Relaxed structures: HgS

Biaxial strain was applied to HgS in the (001) plane. Positive strain is tensile. The atoms and the rest of the lattice relaxed, so that the only stress is the imposed one.

HgS (F-43m), relaxed in optPBE-vdW (VASP):
{"group": "F-43m", "cell": {"a": 6.033}, "sites": [["Hg", "4a", 0, 0, 0], ["S", "4d", 0.25, 0.25, 0.75]]}

HgS (F-43m), relaxed in LDA+SOC (our DFT code):
{"group": "F-43m", "cell": {"a": 5.791}, "sites": [["Hg", "4a", 0, 0, 0], ["S", "4c", 0.25, 0.25, 0.25]]}

HgS (F-43m), +1% biaxial strain in the (001) plane, relaxed in r2SCAN (our DFT code):
{"group": "I-4m2", "cell": {"a": 4.234, "c": 5.834}, "sites": [["Hg", "2a", 0, 0, 0], ["S", "2d", 0, 0.5, 0.75]]}

HgS (F-43m), +1% biaxial strain in the (001) plane, relaxed in PBEsol (VASP):
{"group": "I-4m2", "cell": {"a": 4.206, "c": 5.796}, "sites": [["Hg", "2a", 0, 0, 0], ["S", "2d", 0, 0.5, 0.75]]}

HgS (F-43m), +1% biaxial strain in the (001) plane, relaxed in optPBE-vdW (VASP):
{"group": "I-4m2", "cell": {"a": 4.309, "c": 5.937}, "sites": [["Hg", "2a", 0, 0, 0], ["S", "2d", 0, 0.5, 0.75]]}

HgS (F-43m), +1% biaxial strain in the (001) plane, relaxed in LDA+SOC (our DFT code):
{"group": "I-4m2", "cell": {"a": 4.135, "c": 5.7}, "sites": [["Hg", "2a", 0, 0, 0], ["S", "2d", 0, 0.5, 0.75]]}

HgS (F-43m), +1% biaxial strain in the (001) plane, relaxed in WC (SIESTA):
{"group": "I-4m2", "cell": {"a": 4.181, "c": 5.758}, "sites": [["Hg", "2a", 0, 0, 0], ["S", "2d", 0, 0.5, 0.75]]}

HgS (F-43m), +2% biaxial strain in the (001) plane, relaxed in r2SCAN (our DFT code):
{"group": "I-4m2", "cell": {"a": 4.276, "c": 5.739}, "sites": [["Hg", "2a", 0, 0, 0], ["S", "2d", 0, 0.5, 0.75]]}

HgS (F-43m), +2% biaxial strain in the (001) plane, relaxed in PBEsol (VASP):
{"group": "I-4m2", "cell": {"a": 4.247, "c": 5.704}, "sites": [["Hg", "2a", 0, 0, 0], ["S", "2d", 0, 0.5, 0.75]]}

HgS (F-43m), +2% biaxial strain in the (001) plane, relaxed in optPBE-vdW (VASP):
{"group": "I-4m2", "cell": {"a": 4.351, "c": 5.841}, "sites": [["Hg", "2a", 0, 0, 0], ["S", "2c", 0, 0.5, 0.25]]}

HgS (F-43m), +2% biaxial strain in the (001) plane, relaxed in LDA+SOC (our DFT code):
{"group": "I-4m2", "cell": {"a": 4.176, "c": 5.608}, "sites": [["Hg", "2a", 0, 0, 0], ["S", "2d", 0, 0.5, 0.75]]}

HgS (F-43m), +2% biaxial strain in the (001) plane, relaxed in WC (SIESTA):
{"group": "I-4m2", "cell": {"a": 4.222, "c": 5.658}, "sites": [["Hg", "2a", 0, 0, 0], ["S", "2c", 0, 0.5, 0.25]]}

HgS (F-43m), +3% biaxial strain in the (001) plane, relaxed in r2SCAN (our DFT code):
{"group": "I-4m2", "cell": {"a": 4.318, "c": 5.642}, "sites": [["Hg", "2a", 0, 0, 0], ["S", "2c", 0, 0.5, 0.25]]}

HgS (F-43m), +3% biaxial strain in the (001) plane, relaxed in PBEsol (VASP):
{"group": "I-4m2", "cell": {"a": 4.289, "c": 5.61}, "sites": [["Hg", "2a", 0, 0, 0], ["S", "2d", 0, 0.5, 0.75]]}

HgS (F-43m), +3% biaxial strain in the (001) plane, relaxed in optPBE-vdW (VASP):
{"group": "I-4m2", "cell": {"a": 4.394, "c": 5.743}, "sites": [["Hg", "2a", 0, 0, 0], ["S", "2d", 0, 0.5, 0.75]]}

HgS (F-43m), +3% biaxial strain in the (001) plane, relaxed in LDA+SOC (our DFT code):
{"group": "I-4m2", "cell": {"a": 4.217, "c": 5.514}, "sites": [["Hg", "2a", 0, 0, 0], ["S", "2d", 0, 0.5, 0.75]]}

HgS (F-43m), +3% biaxial strain in the (001) plane, relaxed in WC (SIESTA):
{"group": "I-4m2", "cell": {"a": 4.263, "c": 5.551}, "sites": [["Hg", "2a", 0, 0, 0], ["S", "2d", 0, 0.5, 0.75]]}

HgS (F-43m), +3% biaxial strain in the (001) plane, other dimensions held, relaxed in r2SCAN (our DFT code):
{"group": "I-4m2", "cell": {"a": 4.318, "c": 5.928}, "sites": [["Hg", "2a", 0, 0, 0], ["S", "2c", 0, 0.5, 0.25]]}

HgS (F-43m), +3% biaxial strain in the (001) plane, other dimensions held, relaxed in PBEsol (VASP):
{"group": "I-4m2", "cell": {"a": 4.289, "c": 5.889}, "sites": [["Hg", "2a", 0, 0, 0], ["S", "2d", 0, 0.5, 0.75]]}

HgS (F-43m), +3% biaxial strain in the (001) plane, other dimensions held, relaxed in optPBE-vdW (VASP):
{"group": "I-4m2", "cell": {"a": 4.394, "c": 6.033}, "sites": [["Hg", "2a", 0, 0, 0], ["S", "2d", 0, 0.5, 0.75]]}

HgS (F-43m), +3% biaxial strain in the (001) plane, other dimensions held, relaxed in LDA+SOC (our DFT code):
{"group": "I-4m2", "cell": {"a": 4.217, "c": 5.79}, "sites": [["Hg", "2a", 0, 0, 0], ["S", "2d", 0, 0.5, 0.75]]}

HgS (F-43m), +3% biaxial strain in the (001) plane, other dimensions held, relaxed in WC (SIESTA):
{"group": "I-4m2", "cell": {"a": 4.263, "c": 5.854}, "sites": [["Hg", "2a", 0, 0, 0], ["S", "2d", 0, 0.5, 0.75]]}
